Relaxed structures: Sr2BiTaO6

In Sr2BiTaO6, every Sr atom was replaced by Ca or Ba. Each began in the structure of Sr2BiTaO6, and the atoms and the lattice relaxed within its symmetry.

Sr2BiTaO6 (P4/mmm), unstable to distortion according to a learned potential, relaxed in PBE (VASP):
{"group": "P4/mmm", "cell": {"a": 4.277, "c": 8.566}, "sites": [["Bi", "1b", 0, 0, 0.5], ["O", "2e", 0, 0.5, 0.5], ["O", "2f", 0, 0.5, 0], ["O", "2g", 0, 0, 0.2253], ["Sr", "2h", 0.5, 0.5, 0.2552], ["Ta", "1a", 0, 0, 0]]}

Ca2BiTaO6 (P4/mmm), unstable to distortion according to a learned potential, relaxed in PBE (VASP):
{"group": "P4/mmm", "cell": {"a": 4.245, "c": 8.477}, "sites": [["Bi", "1b", 0, 0, 0.5], ["Ca", "2h", 0.5, 0.5, 0.2592], ["O", "2e", 0, 0.5, 0.5], ["O", "2f", 0, 0.5, 0], ["O", "2g", 0, 0, 0.2272], ["Ta", "1a", 0, 0, 0]]}

Ca2BiTaO6 (P4/mmm), held on the lattice of Sr2BiTaO6, relaxed in PBE (VASP):
{"group": "P4/mmm", "cell": {"a": 4.277, "c": 8.566}, "sites": [["Bi", "1b", 0, 0, 0.5], ["Ca", "2h", 0.5, 0.5, 0.2583], ["O", "2e", 0, 0.5, 0.5], ["O", "2f", 0, 0.5, 0], ["O", "2g", 0, 0, 0.2259], ["Ta", "1a", 0, 0, 0]]}
